Relaxed structures: C3H9ClSi

Biaxial strain was applied to C3H9ClSi in the (100) plane. Positive strain is tensile. The atoms and the rest of the lattice relaxed, so that the only stress is the imposed one.

C3H9ClSi (P21/m), relaxed in HSE06+D3 (VASP):
{"group": "P2_1/m", "cell": {"a": 6.264, "b": 7.637, "c": 6.551, "beta": 91.59}, "sites": [["C", "2e", 0.2307, 0.75, 0.4088], ["C", "4f", 0.2376, 0.5476, 0.8149], ["Cl", "2e", 0.3456, 0.25, 0.3157], ["H", "2e", 0.0564, 0.75, 0.3972], ["H", "4f", 0.0636, 0.5414, 0.8186], ["H", "4f", 0.2885, 0.6336, 0.331], ["H", "4f", 0.2936, 0.0687, 0.7356], ["H", "4f", 0.2998, 0.5439, 0.9718], ["Si", "2e", 0.319, 0.75, 0.6813]]}

C3H9ClSi (P21/m), relaxed in rVV10 (our DFT code):
{"group": "P2_1/m", "cell": {"a": 6.121, "b": 7.514, "c": 6.485, "beta": 91.25}, "sites": [["C", "2e", 0.2332, 0.75, 0.4019], ["C", "4f", 0.2392, 0.5427, 0.8167], ["Cl", "2e", 0.3281, 0.25, 0.3187], ["H", "2e", 0.0537, 0.75, 0.39], ["H", "4f", 0.06, 0.5365, 0.8219], ["H", "4f", 0.2928, 0.6308, 0.3229], ["H", "4f", 0.2963, 0.0766, 0.7359], ["H", "4f", 0.3036, 0.5392, 0.9759], ["Si", "2e", 0.3221, 0.75, 0.6796]]}

C3H9ClSi (P21/m), relaxed in r2SCAN+D3(BJ) (our DFT code):
{"group": "P2_1/m", "cell": {"a": 6.136, "b": 7.579, "c": 6.532, "beta": 91.51}, "sites": [["C", "2e", 0.2319, 0.75, 0.4075], ["C", "4f", 0.2392, 0.5464, 0.8159], ["Cl", "2e", 0.3344, 0.25, 0.3168], ["H", "2e", 0.054, 0.75, 0.3952], ["H", "4f", 0.0616, 0.5394, 0.8195], ["H", "4f", 0.2907, 0.6328, 0.3294], ["H", "4f", 0.2971, 0.0713, 0.738], ["H", "4f", 0.3021, 0.544, 0.9735], ["Si", "2e", 0.3216, 0.75, 0.6808]]}

C3H9ClSi (P21/m), +1% biaxial strain in the (100) plane, relaxed in HSE06+D3 (VASP):
{"group": "P2_1/m", "cell": {"a": 6.241, "b": 7.697, "c": 6.626, "beta": 91.34}, "sites": [["C", "2e", 0.2329, 0.75, 0.4116], ["C", "4f", 0.2366, 0.5493, 0.8136], ["Cl", "2e", 0.3442, 0.25, 0.3144], ["H", "2e", 0.058, 0.75, 0.3992], ["H", "4f", 0.0618, 0.5426, 0.8162], ["H", "4f", 0.2914, 0.6345, 0.335], ["H", "4f", 0.2942, 0.0663, 0.7363], ["H", "4f", 0.2972, 0.5463, 0.9693], ["Si", "2e", 0.3192, 0.75, 0.6815]]}

C3H9ClSi (P21/m), +1% biaxial strain in the (100) plane, relaxed in rVV10 (our DFT code):
{"group": "P2_1/m", "cell": {"a": 6.091, "b": 7.586, "c": 6.552, "beta": 91.12}, "sites": [["C", "2e", 0.235, 0.75, 0.4037], ["C", "4f", 0.2393, 0.5445, 0.8148], ["Cl", "2e", 0.3257, 0.25, 0.3189], ["H", "2e", 0.0547, 0.75, 0.3913], ["H", "4f", 0.0592, 0.5384, 0.8207], ["H", "4f", 0.2954, 0.632, 0.3257], ["H", "4f", 0.2966, 0.0736, 0.7348], ["H", "4f", 0.3044, 0.5412, 0.9723], ["Si", "2e", 0.3228, 0.75, 0.6789]]}

C3H9ClSi (P21/m), +1% biaxial strain in the (100) plane, relaxed in r2SCAN+D3(BJ) (our DFT code):
{"group": "P2_1/m", "cell": {"a": 6.113, "b": 7.649, "c": 6.601, "beta": 91.3}, "sites": [["C", "2e", 0.2341, 0.75, 0.4092], ["C", "4f", 0.2384, 0.5484, 0.8139], ["Cl", "2e", 0.3329, 0.25, 0.3166], ["H", "2e", 0.0557, 0.75, 0.3961], ["H", "4f", 0.0601, 0.5414, 0.8178], ["H", "4f", 0.2939, 0.6339, 0.3322], ["H", "4f", 0.2967, 0.0684, 0.7371], ["H", "4f", 0.3011, 0.5463, 0.9699], ["Si", "2e", 0.3218, 0.75, 0.6801]]}

C3H9ClSi (P21/m), +2% biaxial strain in the (100) plane, relaxed in HSE06+D3 (VASP):
{"group": "P2_1/m", "cell": {"a": 6.208, "b": 7.773, "c": 6.691, "beta": 91.31}, "sites": [["C", "2e", 0.2328, 0.75, 0.413], ["C", "4f", 0.2369, 0.5514, 0.8119], ["Cl", "2e", 0.342, 0.25, 0.3162], ["H", "2e", 0.057, 0.75, 0.4006], ["H", "4f", 0.0612, 0.5451, 0.8158], ["H", "4f", 0.2918, 0.6357, 0.3371], ["H", "4f", 0.294, 0.0634, 0.7354], ["H", "4f", 0.2991, 0.5491, 0.9658], ["Si", "2e", 0.3196, 0.75, 0.6803]]}

C3H9ClSi (P21/m), +2% biaxial strain in the (100) plane, relaxed in rVV10 (our DFT code):
{"group": "P2_1/m", "cell": {"a": 6.068, "b": 7.661, "c": 6.617, "beta": 91.14}, "sites": [["C", "2e", 0.2332, 0.75, 0.4059], ["C", "4f", 0.2387, 0.5465, 0.8134], ["Cl", "2e", 0.3255, 0.25, 0.3201], ["H", "2e", 0.0522, 0.75, 0.3935], ["H", "4f", 0.058, 0.5401, 0.8198], ["H", "4f", 0.2939, 0.6331, 0.3285], ["H", "4f", 0.2962, 0.0705, 0.734], ["H", "4f", 0.3047, 0.5435, 0.9691], ["Si", "2e", 0.3218, 0.75, 0.6784]]}

C3H9ClSi (P21/m), +2% biaxial strain in the (100) plane, relaxed in r2SCAN+D3(BJ) (our DFT code):
{"group": "P2_1/m", "cell": {"a": 6.095, "b": 7.725, "c": 6.666, "beta": 91.29}, "sites": [["C", "2e", 0.2326, 0.75, 0.4115], ["C", "4f", 0.238, 0.5502, 0.8126], ["Cl", "2e", 0.3327, 0.25, 0.3178], ["H", "2e", 0.0537, 0.75, 0.3987], ["H", "4f", 0.0592, 0.5431, 0.817], ["H", "4f", 0.2926, 0.6351, 0.3352], ["H", "4f", 0.2964, 0.0654, 0.7363], ["H", "4f", 0.3015, 0.5484, 0.9668], ["Si", "2e", 0.321, 0.75, 0.6797]]}

C3H9ClSi (P21/m), +3% biaxial strain in the (100) plane, relaxed in HSE06+D3 (VASP):
{"group": "P2_1/m", "cell": {"a": 6.183, "b": 7.85, "c": 6.757, "beta": 91.26}, "sites": [["C", "2e", 0.231, 0.75, 0.416], ["C", "4f", 0.2356, 0.5535, 0.8117], ["Cl", "2e", 0.342, 0.25, 0.3169], ["H", "2e", 0.0545, 0.75, 0.4037], ["H", "4f", 0.0592, 0.5468, 0.8151], ["H", "4f", 0.2903, 0.6367, 0.3407], ["H", "4f", 0.2939, 0.0604, 0.737], ["H", "4f", 0.2974, 0.5523, 0.9643], ["Si", "2e", 0.3185, 0.75, 0.6806]]}

C3H9ClSi (P21/m), +3% biaxial strain in the (100) plane, relaxed in rVV10 (our DFT code):
{"group": "P2_1/m", "cell": {"a": 6.045, "b": 7.736, "c": 6.682, "beta": 91.08}, "sites": [["C", "2e", 0.2325, 0.75, 0.408], ["C", "4f", 0.2383, 0.5484, 0.8119], ["Cl", "2e", 0.3248, 0.25, 0.3212], ["H", "2e", 0.0509, 0.75, 0.3956], ["H", "4f", 0.0569, 0.5419, 0.8189], ["H", "4f", 0.2936, 0.6343, 0.3314], ["H", "4f", 0.296, 0.0674, 0.7331], ["H", "4f", 0.3051, 0.5456, 0.9658], ["Si", "2e", 0.3213, 0.75, 0.6779]]}

C3H9ClSi (P21/m), +3% biaxial strain in the (100) plane, relaxed in r2SCAN+D3(BJ) (our DFT code):
{"group": "P2_1/m", "cell": {"a": 6.079, "b": 7.801, "c": 6.732, "beta": 91.24}, "sites": [["C", "2e", 0.2317, 0.75, 0.4135], ["C", "4f", 0.2375, 0.5521, 0.8109], ["Cl", "2e", 0.3325, 0.25, 0.3191], ["H", "2e", 0.0523, 0.75, 0.4008], ["H", "4f", 0.0584, 0.5448, 0.816], ["H", "4f", 0.2919, 0.6362, 0.3378], ["H", "4f", 0.2961, 0.0623, 0.7352], ["H", "4f", 0.3019, 0.5504, 0.9635], ["Si", "2e", 0.3205, 0.75, 0.679]]}

C3H9ClSi (P21/m), +3% biaxial strain in the (100) plane, other dimensions held, relaxed in HSE06+D3 (VASP):
{"group": "P2_1/m", "cell": {"a": 6.268, "b": 7.85, "c": 6.757, "beta": 91.41}, "sites": [["C", "2e", 0.2314, 0.75, 0.4167], ["C", "4f", 0.2369, 0.5534, 0.8119], ["Cl", "2e", 0.3462, 0.25, 0.3163], ["H", "2e", 0.0571, 0.75, 0.4049], ["H", "4f", 0.0629, 0.5471, 0.8153], ["H", "4f", 0.2895, 0.6367, 0.3413], ["H", "4f", 0.2937, 0.0604, 0.7367], ["H", "4f", 0.2982, 0.5515, 0.9645], ["Si", "2e", 0.3188, 0.75, 0.6812]]}

C3H9ClSi (P21/m), +3% biaxial strain in the (100) plane, other dimensions held, relaxed in rVV10 (our DFT code):
{"group": "P2_1/m", "cell": {"a": 6.12, "b": 7.736, "c": 6.682, "beta": 91.23}, "sites": [["C", "2e", 0.2324, 0.75, 0.4081], ["C", "4f", 0.2387, 0.5485, 0.8117], ["Cl", "2e", 0.3289, 0.25, 0.3208], ["H", "2e", 0.0529, 0.75, 0.3962], ["H", "4f", 0.0595, 0.5425, 0.8183], ["H", "4f", 0.2923, 0.6343, 0.3314], ["H", "4f", 0.2952, 0.0674, 0.7329], ["H", "4f", 0.3047, 0.5453, 0.9658], ["Si", "2e", 0.3213, 0.75, 0.678]]}

C3H9ClSi (P21/m), +3% biaxial strain in the (100) plane, other dimensions held, relaxed in r2SCAN+D3(BJ) (our DFT code):
{"group": "P2_1/m", "cell": {"a": 6.133, "b": 7.801, "c": 6.732, "beta": 91.44}, "sites": [["C", "2e", 0.2314, 0.75, 0.4136], ["C", "4f", 0.238, 0.5522, 0.8109], ["Cl", "2e", 0.3355, 0.25, 0.3186], ["H", "2e", 0.0535, 0.75, 0.4012], ["H", "4f", 0.0603, 0.5453, 0.8154], ["H", "4f", 0.2907, 0.6362, 0.3378], ["H", "4f", 0.2957, 0.0623, 0.7355], ["H", "4f", 0.3016, 0.5504, 0.9637], ["Si", "2e", 0.3204, 0.75, 0.6792]]}
